Hf3Ti4N7 (R3m)

The starting structure is that of TiN (Fm-3m), with 3/7 of the Ti replaced by Hf in one ordered arrangement.

The geometry is from r2SCAN (our DFT code, 500 eV cutoff) under symmetry constraints. Values from the machine-learned potential MACE-MPA-0, the hybrid HSE06 (our DFT code) and the hybrid HISS (our DFT code) follow a separate relaxation.

Computing times, on virtual CPUs of a shared AMD EPYC server
Method | k-points | One run
r2SCAN (our DFT code) | 11×11×11 | 2.6 min on 2 CPUs
r2SCAN (VASP) | 11×11×11 | not given
TM (VASP) | 11×11×11 | not given
r2SCAN+SOC (our DFT code) | 11×11×11 | 2.8 min on 6 CPUs
HSE06 (our DFT code) | 10×10×10 | 89 s on 16 CPUs
HISS (our DFT code) | 10×10×10 | 92 s on 16 CPUs
MACE-MPA-0 | n/a | under 1 s on 1 CPU
PBEsol+DMFT (w2dynamics) | 12×12×12 | not given
One run is the wall time to compute the 14-atom cell from scratch, at fixed geometry with those k-points, plus any analysis of its bands, orbitals and charges, which differs between methods. DMFT's k-points and times are for primitive cells, which can have fewer atoms, and one run covers its bands and all the iterations of its loop.

HSE06 tends to make a metal's bands too wide and its moments too large, so a GGA is often nearer to measurement. HISS tends to make a metal's bands too wide and its moments too large, so a GGA is often nearer to measurement. HISS is a doubly range-separated hybrid on PBE, with exact exchange only at middle range. The density of states is a broadened average over interpolated bands, and can be 20% or more from the value at the Fermi level itself.

data_Hf3Ti4N7
_symmetry_space_group_name_H-M 'R3m'
_symmetry_Int_Tables_number 160
_cell_length_a 3.098
_cell_length_b 3.098
_cell_length_c 52.723
_cell_angle_alpha 90
_cell_angle_beta 90
_cell_angle_gamma 120
loop_
_atom_site_label
_atom_site_fract_x
_atom_site_fract_y
_atom_site_fract_z
N1 0 0 0.3591
N2 0 0 0.072
N3 0 0 0.7883
N4 0 0 0.5008
N5 0 0 0.2127
N6 0 0 0.925
N7 0 0 0.6421
Ti1 0 0 0.7153
Ti2 0 0 0.1451
Ti3 0 0 0.8566
Ti4 0 0 0.5686
Hf1 0 0 0.0011
Hf2 0 0 0.4301
Hf3 0 0 0.2831

At 0 K, MACE-MPA-0 finds no imaginary vibration in a supercell of 56 atoms.

Method | Formation energy (eV/atom) | Bulk modulus (GPa) | Density of states within 0.4 eV of E_F (states/eV per atom)
r2SCAN | −1.890 | n/a | 0.38
MACE-MPA-0 | −1.781 | 262 | n/a
HSE06 | −1.765 | n/a | 0.31
HISS | n/a | n/a | 0.30